Relaxed structures: Ca2BiNbO6

In Ca2BiNbO6, every Bi atom was replaced by Al or La. Each began in the structure of Ca2BiNbO6, and the atoms and the lattice relaxed within its symmetry.

Ca2AlNbO6 (C2/m), relaxed in PBEsol (VASP):
{"group": "C2/m", "cell": {"a": 9.281, "b": 5.393, "c": 5.4, "beta": 125.28}, "sites": [["Al", "2a", 0, 0, 0], ["Ca", "4i", 0.2486, 0.5, 0.2371], ["Nb", "2d", 0, 0.5, 0.5], ["O", "4i", 0.2456, 0, 0.3264], ["O", "8j", 0.0434, 0.2454, 0.7986]]}

Ca2AlNbO6 (C2/m), relaxed in r2SCAN (VASP):
{"group": "C2/m", "cell": {"a": 9.31, "b": 5.404, "c": 5.417, "beta": 125.3}, "sites": [["Al", "2a", 0, 0, 0], ["Ca", "4i", 0.2487, 0.5, 0.2388], ["Nb", "2d", 0, 0.5, 0.5], ["O", "4i", 0.2452, 0, 0.3216], ["O", "8j", 0.0408, 0.2451, 0.7964]]}

Ca2LaNbO6 (C2/m), relaxed in HSE06 (VASP):
{"group": "C2/m", "cell": {"a": 9.944, "b": 5.895, "c": 5.786, "beta": 122.98}, "sites": [["Ca", "4i", 0.2473, 0, 0.7104], ["La", "2a", 0, 0, 0], ["Nb", "2d", 0, 0.5, 0.5], ["O", "4i", 0.2164, 0.5, 0.854], ["O", "8j", 0.0779, 0.2654, 0.3541]]}

Ca2LaNbO6 (C2/m), relaxed in PBEsol (VASP):
{"group": "C2/m", "cell": {"a": 9.886, "b": 5.861, "c": 5.774, "beta": 122.86}, "sites": [["Ca", "4i", 0.2469, 0, 0.7097], ["La", "2a", 0, 0, 0], ["Nb", "2d", 0, 0.5, 0.5], ["O", "4i", 0.2173, 0.5, 0.8572], ["O", "8j", 0.0799, 0.2639, 0.3552]]}
